Relaxed structures: BaMoO4

In BaMoO4, one Mo atom in 4 was replaced by Ti or W. All runs used one cell of 24 atoms, in which the atoms and the lattice relaxed.

BaMoO4 (I41/a), relaxed in vdW-DF3-opt1 (Quantum ESPRESSO):
{"group": "I4_1/a", "origin": 2, "cell": {"a": 5.58, "c": 12.666}, "sites": [["Ba", "4b", 0, 0.25, 0.625], ["Mo", "4a", 0, 0.25, 0.125], ["O", "16f", 0.1241, 0.0166, 0.2034]]}

Ti substituting for Mo in BaMoO4 (I41/a), 1 in 4, spin-polarized, relaxed in HSE06 (our DFT code):
24
Lattice="-2.8224 2.885 -6.4181 2.8224 -2.885 -6.4181 -5.5151 -5.641 0" pbc="T T T"
O -4.025 -3.481 -11.887
O -1.42 -2.156 -11.856
Mo -2.725 -5.673 -9.614
Ba -5.548 -2.788 -9.617
O -3.362 -4.348 -8.642
O -2.075 -1.427 -8.639
O -0.485 -4.43 -7.451
O 0.55 -1.275 -7.451
O -6.273 -4.318 -7.386
O -4.822 -1.258 -7.386
Mo -5.519 0.042 -6.43
Mo -0.061 0.023 -6.43
Ba -2.777 -8.426 -6.332
Ba -2.673 -2.921 -6.332
O -4.247 -4.981 -5.469
O -1.338 -0.664 -5.438
O -1.245 -3.593 -4.165
O -6.848 -3.429 -4.189
O -4.247 -2.148 -4.189
O 1.31 -2.112 -4.165
Ti 0.032 -2.853 -3.256
Ba -2.79 0.032 -3.268
O -4.911 -4.113 -2.223
O -0.682 -1.394 -2.221

Ti substituting for Mo in BaMoO4 (I41/a), 1 in 4, spin-polarized, relaxed in PBEsol (our DFT code):
24
Lattice="-2.7884 2.7904 -6.3197 2.7884 -2.7904 -6.3197 -5.5696 -5.5737 0" pbc="T T T"
O -1.459 -2.078 -11.662
O -4.065 -3.457 -11.637
Ba -5.571 -2.785 -9.47
Ti -2.787 0.002 -9.473
O -3.467 -4.277 -8.496
O -2.057 -1.35 -8.496
O -6.276 -4.254 -7.278
O -0.66 -4.298 -7.332
O -4.867 -1.316 -7.278
O 0.664 -1.279 -7.332
Ba -2.809 -8.335 -6.318
Ba -2.757 -2.816 -6.318
Mo -5.548 0.003 -6.314
Mo -0.025 0.001 -6.314
O -4.29 -4.903 -5.317
O -1.326 -0.709 -5.342
O -6.871 -3.472 -4.164
O -4.272 -2.098 -4.164
O -1.328 -3.536 -4.138
O 1.331 -2.041 -4.138
Mo -5.571 -2.785 -3.172
Ba -2.787 0.002 -3.166
O -4.887 -4.084 -2.177
O -0.728 -1.436 -2.176

Ti substituting for Mo in BaMoO4 (I41/a), 1 in 4, spin-polarized, relaxed in r2SCAN (our DFT code):
24
Lattice="-2.8032 2.8675 -6.3937 2.8032 -2.8675 -6.3937 -5.5175 -5.6459 0" pbc="T T T"
O -4.028 -3.488 -11.826
O -1.419 -2.14 -11.81
Mo -2.737 -5.668 -9.588
Ba -5.54 -2.801 -9.578
Ti -2.781 0.022 -9.587
O -3.394 -4.345 -8.602
O -2.06 -1.414 -8.58
O -0.525 -4.421 -7.449
O -6.286 -4.302 -7.362
O -4.794 -1.299 -7.362
O 0.569 -1.269 -7.449
Mo -5.499 0.018 -6.41
Mo -0.063 0.027 -6.41
Ba -2.796 -8.42 -6.332
Ba -2.677 -2.916 -6.332
O -4.249 -4.98 -5.433
O -1.34 -0.683 -5.416
O -6.838 -3.461 -4.199
O -4.242 -2.14 -4.199
O -1.26 -3.595 -4.138
O 1.305 -2.096 -4.138
Ba -2.781 0.022 -3.249
O -4.882 -4.124 -2.208
O -0.698 -1.409 -2.186

W substituting for Mo in BaMoO4 (I41/a), 1 in 4, relaxed in HSE06 (our DFT code):
24
Lattice="-2.8151 2.8151 -6.3942 2.8151 -2.8151 -6.3942 -5.6301 -5.6302 0" pbc="T T T"
O -4.117 -3.482 -11.813
O -1.518 -2.146 -11.803
Ba 0 -2.815 -9.587
W -2.815 0 -9.59
O -3.481 -4.329 -8.614
O -2.144 -1.313 -8.602
O -6.3 -4.337 -7.378
O -0.666 -4.325 -7.371
O -4.961 -1.294 -7.378
O 0.666 -1.305 -7.371
Mo 0 -5.627 -6.394
Ba -2.817 -2.818 -6.394
Mo 0 -0.003 -6.394
O -4.329 -4.963 -5.419
O -1.297 -0.669 -5.408
O -6.932 -3.481 -4.177
O -1.313 -3.486 -4.184
O -4.329 -2.15 -4.177
O 1.313 -2.144 -4.184
Ba -2.815 -5.63 -3.201
Mo -5.63 -2.815 -3.198
O -4.964 -4.117 -2.22
O -0.671 -1.502 -2.207
Ba -5.628 -5.627 0

W substituting for Mo in BaMoO4 (I41/a), 1 in 4, relaxed in PBEsol (our DFT code):
24
Lattice="-2.7913 2.7914 -6.3067 2.7913 -2.7914 -6.3067 -5.5827 -5.5828 0" pbc="T T T"
O -4.089 -3.487 -11.628
O -1.498 -2.092 -11.618
Ba 0 -2.791 -9.457
O -3.487 -4.285 -8.472
O -2.093 -1.308 -8.463
O -6.281 -4.293 -7.301
O -0.696 -4.281 -7.293
O -4.884 -1.29 -7.301
O 0.696 -1.302 -7.293
Mo 0 -5.579 -6.307
Ba -2.794 -2.793 -6.307
Mo 0 -0.004 -6.307
O -4.285 -4.887 -5.322
O -1.294 -0.699 -5.311
O -6.881 -3.486 -4.143
O -1.308 -3.49 -4.149
O -4.285 -2.096 -4.143
O 1.308 -2.092 -4.149
Ba -2.791 -5.583 -3.156
Mo -5.583 -2.791 -3.154
W 0 -2.791 -3.152
O -4.887 -4.09 -2.166
O -0.699 -1.484 -2.156
Ba -5.58 -5.581 0

W substituting for Mo in BaMoO4 (I41/a), 1 in 4, relaxed in r2SCAN (our DFT code):
24
Lattice="-2.8117 2.8117 -6.3684 2.8117 -2.8117 -6.3684 -5.6233 -5.6234 0" pbc="T T T"
O -4.114 -3.496 -11.751
O -1.513 -2.125 -11.742
Ba 0 -2.812 -9.549
O -3.496 -4.321 -8.565
O -2.125 -1.31 -8.556
O -6.31 -4.328 -7.362
O -0.685 -4.318 -7.355
O -4.937 -1.296 -7.362
O 0.685 -1.305 -7.355
Mo 0 -5.621 -6.368
Ba -2.813 -2.813 -6.368
Mo 0 -0.003 -6.368
O -4.321 -4.939 -5.383
O -1.299 -0.686 -5.374
O -6.926 -3.495 -4.173
O -1.31 -3.499 -4.179
O -4.321 -2.128 -4.173
O 1.31 -2.124 -4.179
Ba -2.812 -5.623 -3.188
Mo -5.623 -2.812 -3.185
W 0 -2.812 -3.183
O -4.939 -4.114 -2.197
O -0.687 -1.502 -2.188
Ba -5.622 -5.622 0

W substituting for Mo in BaMoO4 (I41/a), 1 in 4, relaxed in vdW-DF3-opt1 (Quantum ESPRESSO):
24
Lattice="-2.7935 2.7934 -6.3243 2.7935 -2.7934 -6.3243 -5.5869 -5.5869 0" pbc="T T T"
O -4.093 -3.492 -11.659
O -1.497 -2.092 -11.65
Ba 0 -2.793 -9.483
O -3.492 -4.287 -8.495
O -2.093 -1.308 -8.487
O -6.288 -4.294 -7.322
O -0.699 -4.284 -7.315
O -4.886 -1.293 -7.322
O 0.699 -1.303 -7.315
Mo 0 -5.584 -6.324
Ba -2.796 -2.795 -6.324
Mo 0 -0.003 -6.324
O -4.287 -4.888 -5.334
O -1.297 -0.701 -5.326
O -6.887 -3.491 -4.156
O -1.308 -3.495 -4.161
O -4.287 -2.096 -4.156
O 1.308 -2.092 -4.161
Ba -2.793 -5.587 -3.165
Mo -5.587 -2.793 -3.163
W 0 -2.793 -3.162
O -4.889 -4.094 -2.17
O -0.701 -1.485 -2.162
Ba -5.585 -5.586 0
